Relaxed structures: NbWS2Se2

In NbWS2Se2, one Se atom in 16 (site 3 of 4) was replaced by As or I. All runs used one cell of 48 atoms, in which the atoms and the lattice relaxed.

As substituting for Se (site 3 of 4) in NbWS2Se2 (P3m1), 1 in 16, relaxed in r2SCAN+rVV10:
{"group": "P3m1", "cell": {"a": 6.61, "c": 25.493}, "sites": [["As", "1a", 0, 0, 0.1967], ["Nb", "1a", 0, 0, 0.877], ["Nb", "1c", "2/3", "1/3", 0.1273], ["Nb", "3d", 0.1624, 0.3249, 0.1259], ["Nb", "3d", 0.5043, 0.0087, 0.8765], ["S", "1a", 0, 0, 0.6849], ["S", "1c", "2/3", "1/3", 0.3163], ["S", "1c", "2/3", "1/3", 0.4355], ["S", "1c", "2/3", "1/3", 0.9383], ["S", "3d", 0.0001, 0.5, 0.6849], ["S", "3d", 0.1664, 0.3329, 0.3163], ["S", "3d", 0.1667, 0.3335, 0.4356], ["S", "3d", 0.168, 0.336, 0.9363], ["Se", "1a", 0, 0, 0.0571], ["Se", "1a", 0, 0, 0.5603], ["Se", "1c", "2/3", "1/3", 0.8066], ["Se", "3d", 0.0005, 0.5003, 0.1938], ["Se", "3d", 0.0009, 0.5005, 0.059], ["Se", "3d", 0.1668, 0.3335, 0.8089], ["Se", "3d", 0.5, 0, 0.5603], ["W", "1a", 0, 0, 0.376], ["W", "1c", "2/3", "1/3", 0.626], ["W", "3d", 0, 0.5, 0.3759], ["W", "3d", 0.1666, 0.3333, 0.6259]]}

As substituting for Se (site 3 of 4) in NbWS2Se2 (P3m1), 1 in 16, relaxed in rVV10:
{"group": "P3m1", "cell": {"a": 6.688, "c": 25.597}, "sites": [["As", "1a", 0, 0, 0.1989], ["Nb", "1a", 0, 0, 0.8763], ["Nb", "1c", "2/3", "1/3", 0.1276], ["Nb", "3d", 0.1626, 0.3251, 0.1252], ["Nb", "3d", 0.5004, 0.0008, 0.8763], ["S", "1a", 0, 0, 0.6857], ["S", "1c", "2/3", "1/3", 0.3163], ["S", "1c", "2/3", "1/3", 0.4368], ["S", "1c", "2/3", "1/3", 0.9372], ["S", "3d", 0, 0.5, 0.6857], ["S", "3d", 0.1665, 0.3329, 0.3164], ["S", "3d", 0.1667, 0.3335, 0.9371], ["S", "3d", 0.1667, 0.3335, 0.4369], ["Se", "1a", 0, 0, 0.0555], ["Se", "1a", 0, 0, 0.5593], ["Se", "1c", "2/3", "1/3", 0.8068], ["Se", "3d", 0.0008, 0.5004, 0.1948], ["Se", "3d", 0.0011, 0.5005, 0.0576], ["Se", "3d", 0.1667, 0.3334, 0.807], ["Se", "3d", 0.5, 0, 0.5593], ["W", "1a", 0, 0, 0.3767], ["W", "1c", "2/3", "1/3", 0.6261], ["W", "3d", 0, 0.5, 0.3766], ["W", "3d", 0.1667, 0.3333, 0.6261]]}

I substituting for Se (site 3 of 4) in NbWS2Se2 (P3m1), 1 in 16, relaxed in r2SCAN+rVV10:
{"group": "P3m1", "cell": {"a": 6.636, "c": 25.584}, "sites": [["I", "1a", 0, 0, 0.1991], ["Nb", "1a", 0, 0, 0.8753], ["Nb", "1c", "2/3", "1/3", 0.1217], ["Nb", "3d", 0.0108, 0.5054, 0.8762], ["Nb", "3d", 0.1761, 0.3522, 0.1223], ["S", "1a", 0, 0, 0.6856], ["S", "1c", "2/3", "1/3", 0.3189], ["S", "1c", "2/3", "1/3", 0.4377], ["S", "1c", "2/3", "1/3", 0.9342], ["S", "3d", 0.1645, 0.3289, 0.9363], ["S", "3d", 0.1666, 0.3331, 0.4376], ["S", "3d", 0.1672, 0.3344, 0.3192], ["S", "3d", 0.5001, 0.0001, 0.6856], ["Se", "1a", 0, 0, 0.06], ["Se", "1a", 0, 0, 0.5618], ["Se", "1c", "2/3", "1/3", 0.8103], ["Se", "3d", 0, 0.5, 0.5617], ["Se", "3d", 0.1665, 0.3331, 0.8076], ["Se", "3d", 0.5007, 0.0014, 0.0546], ["Se", "3d", 0.5011, 0.0022, 0.1902], ["W", "1a", 0, 0, 0.3782], ["W", "1c", "2/3", "1/3", 0.627], ["W", "3d", 0.1667, 0.3334, 0.627], ["W", "3d", 0.5002, 0.0003, 0.3784]]}

I substituting for Se (site 3 of 4) in NbWS2Se2 (P3m1), 1 in 16, relaxed in rVV10:
{"group": "P3m1", "cell": {"a": 6.721, "c": 25.646}, "sites": [["I", "1a", 0, 0, 0.2005], ["Nb", "1a", 0, 0, 0.8759], ["Nb", "1c", "2/3", "1/3", 0.1221], ["Nb", "3d", 0.0006, 0.5003, 0.8759], ["Nb", "3d", 0.1758, 0.3515, 0.1226], ["S", "1a", 0, 0, 0.6863], ["S", "1c", "2/3", "1/3", 0.3183], ["S", "1c", "2/3", "1/3", 0.4385], ["S", "1c", "2/3", "1/3", 0.9363], ["S", "3d", 0, 0.5, 0.6863], ["S", "3d", 0.1665, 0.3331, 0.9364], ["S", "3d", 0.1666, 0.3331, 0.4384], ["S", "3d", 0.1673, 0.3345, 0.3186], ["Se", "1a", 0, 0, 0.0592], ["Se", "1a", 0, 0, 0.5605], ["Se", "1c", "2/3", "1/3", 0.8071], ["Se", "3d", 0, 0.5, 0.5605], ["Se", "3d", 0.1667, 0.3333, 0.807], ["Se", "3d", 0.5007, 0.0013, 0.0538], ["Se", "3d", 0.501, 0.0019, 0.1916], ["W", "1a", 0, 0, 0.3784], ["W", "1c", "2/3", "1/3", 0.627], ["W", "3d", "1/6", 0.3333, 0.627], ["W", "3d", 0.5002, 0.0004, 0.3785]]}
